Tetragonal HoFeGa3 from first principles

The starting structure is that of TbOsGa3 (Pm-3m), with Tb replaced by Ho, and Os replaced by Fe.

Method
VASP relaxed the atoms and the lattice in PBE, with PBE PAW potentials (Fe_pv, Ga_d, Ho_3), a 520 eV cutoff, Gaussian smearing of 0.1 eV and 4×4×4 k-points along the computed cell's own vectors. The spins are collinear and spin–orbit coupling is left out, so no moment has an orbital part. An atom's moment is the part within a sphere round it, so the atoms' moments needn't add up to the cell's. In a test, such moments on V to Ni lay typically 0.2 to 0.4 μB from measured ordered moments. In a test, a search of spin orders like the one below ended with antiparallel spins for three in four known antiferromagnets, and with parallel ones for seven in eight ferromagnets.

Computing times, on virtual CPUs of a shared Intel Xeon server
Method | k-points | Work | Runs | Total CPU time
PBE (VASP) | 4×4×4 | 1 cell of 15 atoms, relaxed | 5 | 94 min
A total includes any relaxation, mostly from another method's geometry, and further runs for band edges, spin states, other properties or references, whose cells and meshes can differ.

The relaxed crystal lies within 0.1 Å of the higher symmetry Pm-3m. In a test of crystals so near a higher symmetry, about one in twenty had stopped over 1 meV per atom short of its minimum. The 4f electrons of Ho are frozen in the core, as in Ho³⁺, so no computed moment includes theirs. By Hund's rules the free ion has 10 μB, from spin and orbit together, and a crystal's field can lower that. The PBE formation energy is against the pure elements, each relaxed by the same method, and has no fitted corrections. In a test on known compounds, such values lay typically 0.05 eV per atom from measured enthalpies, and over 0.18 in one case of ten. It doesn't show whether the crystal is stable against other compounds.

Structure
The crystal is tetragonal (P4/mmm). Its 15-atom cell in POSCAR format:
HoFeGa3
1.0
6.3483 0 0
0 6.3161 0
0 0 6.3483
Fe Ga Ho
3 9 3
Direct
0 0.5 0.5
0.5 0.5 0
0.5 0 0.5
0 0 0
0.7094 0.7091 0.7094
0.7094 0.2909 0.7094
0.2906 0.7091 0.7094
0.7094 0.7091 0.2906
0.7094 0.2909 0.2906
0.2906 0.2909 0.2906
0.2906 0.7091 0.2906
0.2906 0.2909 0.7094
0.5 0 0
0 0 0.5
0 0.5 0

Spin moments in μB, without the 4f electrons of Ho, in the same order of atoms:
PBE: 1.43 1.43 −1.76 0.02 −0.01 −0.01 −0.01 −0.01 −0.01 −0.01 −0.01 −0.01 −0.03 −0.03 −0.01

Results
Property | Method and value
Net spin moment of the 15-atom cell, without the 4f electrons of Ho | PBE gives 0.97 μB
Formation energy | PBE gives −0.414 eV/atom
Volume | PBE gives 16.97 Å³ per atom

In PBE the state given has antiparallel spins that don't cancel, and no gap or one of under 0.1 eV. Its spins started with sizes of 3 μB on Fe. The crystal was first relaxed from a start with parallel spins, and one other pattern of signs was then tried at that geometry. That lay 37 meV per atom of Fe below the first state, so it was relaxed in its turn and is the one given. The first had parallel spins, with a net moment of 2.05 μB for this cell. An order that wasn't tried may lie lower. The relaxation kept the symmetry of the atoms and their starting spins. Any distortions of under 0.02 Å were then averaged out. The crystal started in the space group Pm-3m and ended in P4/mmm. That change may belong to this one state at 0 K, and need not be seen in a sample.